Relaxed structures: CuIr2S4

Biaxial strain was applied to CuIr2S4 in the (001) plane. Positive strain is tensile. The atoms and the rest of the lattice relaxed, so that the only stress is the imposed one.

CuIr2S4 (Fd-3m), -1.5% biaxial strain in the (001) plane, relaxed in PBE (VASP):
{"group": "Fddd", "origin": 2, "cell": {"a": 9.779, "b": 9.784, "c": 10.078}, "sites": [["Cu", "8a", 0.125, 0.125, 0.125], ["Ir", "16d", 0, 0, 0.5], ["S", "32h", 0.0081, 0.0082, 0.7361]]}

CuIr2S4 (Fd-3m), -3% biaxial strain in the (001) plane, relaxed in PBE (VASP):
{"group": "Fddd", "origin": 2, "cell": {"a": 9.63, "b": 9.635, "c": 10.228}, "sites": [["Cu", "8a", 0.125, 0.125, 0.125], ["Ir", "16d", 0, 0, 0.5], ["S", "32h", 0.0057, 0.0057, 0.7327]]}

CuIr2S4 (Fd-3m), -4.5% biaxial strain in the (001) plane, relaxed in PBE (VASP):
{"group": "Fddd", "origin": 2, "cell": {"a": 9.481, "b": 9.486, "c": 10.38}, "sites": [["Cu", "8a", 0.125, 0.125, 0.125], ["Ir", "16d", 0, 0, 0.5], ["S", "32h", 0.0032, 0.0033, 0.7295]]}

CuIr2S4 (Fd-3m), -4.5% biaxial strain in the (001) plane, other dimensions held, relaxed in PBE (VASP):
{"group": "Fddd", "origin": 2, "cell": {"a": 9.481, "b": 9.486, "c": 9.928}, "sites": [["Cu", "8a", 0.125, 0.125, 0.125], ["Ir", "16d", 0, 0, 0.5], ["S", "32h", 0.0046, 0.0046, 0.736]]}
